Relaxed structures: MgGeO3

Biaxial strain was applied to MgGeO3 in the (0001) plane. Positive strain is tensile. Indices refer to the conventional cell of the ordered crystal (R32). The atoms and the rest of the lattice relaxed, so that the only stress is the imposed one.

MgGeO3 (R32), -2.4% biaxial strain in the (0001) plane, relaxed in PBEsol (VASP):
{"group": "R32", "cell": {"a": 4.892, "c": 13.556}, "sites": [["Ge", "6c", 0, 0, 0.4012], ["Mg", "6c", 0, 0, 0.1043], ["O", "9d", 0, 0.673, 0], ["O", "9e", 0, 0.2868, 0.5]]}

MgGeO3 (R32), -1.2% biaxial strain in the (0001) plane, relaxed in PBEsol (VASP):
{"group": "R32", "cell": {"a": 4.952, "c": 13.458}, "sites": [["Ge", "6c", 0, 0, 0.4006], ["Mg", "6c", 0, 0, 0.1056], ["O", "9d", 0, 0.6726, 0], ["O", "9e", 0, 0.285, 0.5]]}

MgGeO3 (R32), +1.2% biaxial strain in the (0001) plane, relaxed in PBEsol (VASP):
{"group": "R32", "cell": {"a": 5.072, "c": 13.274}, "sites": [["Ge", "6c", 0, 0, 0.3994], ["Mg", "6c", 0, 0, 0.1082], ["O", "9d", 0, 0.6713, 0], ["O", "9e", 0, 0.2815, 0.5]]}

MgGeO3 (R32), +2.4% biaxial strain in the (0001) plane, relaxed in PBEsol (VASP):
{"group": "R32", "cell": {"a": 5.132, "c": 13.188}, "sites": [["Ge", "6c", 0, 0, 0.3989], ["Mg", "6c", 0, 0, 0.1094], ["O", "9d", 0, 0.6706, 0], ["O", "9e", 0, 0.2798, 0.5]]}

MgGeO3 (R32), +2.4% biaxial strain in the (0001) plane, other dimensions held, relaxed in PBEsol (VASP):
{"group": "R32", "cell": {"a": 5.132, "c": 13.364}, "sites": [["Ge", "6c", 0, 0, 0.3995], ["Mg", "6c", 0, 0, 0.1089], ["O", "9d", 0, 0.6698, 0], ["O", "9e", 0, 0.2798, 0.5]]}
